Monoclinic VMn2Si12 from first principles

The starting structure is that of NbMn2P12 (C2/c), with Nb replaced by V, and P replaced by Si.

Method
VASP relaxed the atoms and the lattice in PBE, with PBE PAW potentials (Si, V_pv, Mn_pv), a 520 eV cutoff, Gaussian smearing of 0.1 eV and 5×5×3 k-points along the computed cell's own vectors. The spins are collinear and spin–orbit coupling is left out, so no moment has an orbital part. An atom's moment is the part within a sphere round it, so the atoms' moments needn't add up to the cell's. In a test, such moments on V to Ni lay typically 0.2 to 0.4 μB from measured ordered moments. In a test, a search of spin orders like the one below ended with antiparallel spins for three in four known antiferromagnets, and with parallel ones for seven in eight ferromagnets.

Computing times, on virtual CPUs of a shared Intel Xeon server
Method | k-points | Work | Runs | Total CPU time
PBE (VASP) | 5×5×3 | 1 cell of 30 atoms, relaxed | 5 | 6.1 h
A total includes any relaxation, mostly from another method's geometry, and further runs for band edges, spin states, other properties or references, whose cells and meshes can differ.

The atoms moved far, or the cell changed much in shape, as it relaxed. So its bonds may not be those of the starting structure. The PBE formation energy is against the pure elements, each relaxed by the same method, and has no fitted corrections. In a test on known compounds, such values lay typically 0.05 eV per atom from measured enthalpies, and over 0.18 in one case of ten. It doesn't show whether the crystal is stable against other compounds.

Structure
The crystal is monoclinic, C2/c (No. 15), with a = 14.605 Å, b = 5.835 Å, c = 10.339 Å, β = 106.7°. These and the sites are of the conventional cell, and the computed one has 30 atoms.

Element | Site | Position | Spin moment in PBE (μB)
Si | 8f | 0.2228, 0.0393, 0.5632 | 0.00
Si | 8f | 0.0778, 0.5122, 0.1698 | −0.01
Si | 8f | 0.1936, 0.1670, 0.2794 | 0.00
Si | 8f | 0.4713, 0.3153, 0.0249 | 0.00
Si | 8f | 0.1140, 0.3336, 0.4525 | −0.01
Si | 8f | 0.3613, 0.2983, 0.1651 | −0.01
V | 4e | 0, 0.1634, 1/4 | 0.62
Mn | 8f | 0.1890, 0.3417, 0.0678 | 0.11

Results
Net spin moment of the 30-atom cell: PBE gives 1.69 μB
Formation energy: PBE gives −0.019 eV/atom
Volume: PBE gives 14.07 Å³ per atom

In PBE the state given has parallel spins, and no gap or one of under 0.1 eV. Its spins started with sizes of 2.5 μB on V and 4 μB on Mn. The crystal was first relaxed from a start with parallel spins, and one other pattern of signs was then tried at that geometry. The first state is the one given. The other had antiparallel spins that cancel, and lay 11 meV per atom of V above it. An order that wasn't tried may lie lower. The relaxation kept the symmetry of the atoms and their starting spins. Any distortions of under 0.02 Å were then averaged out.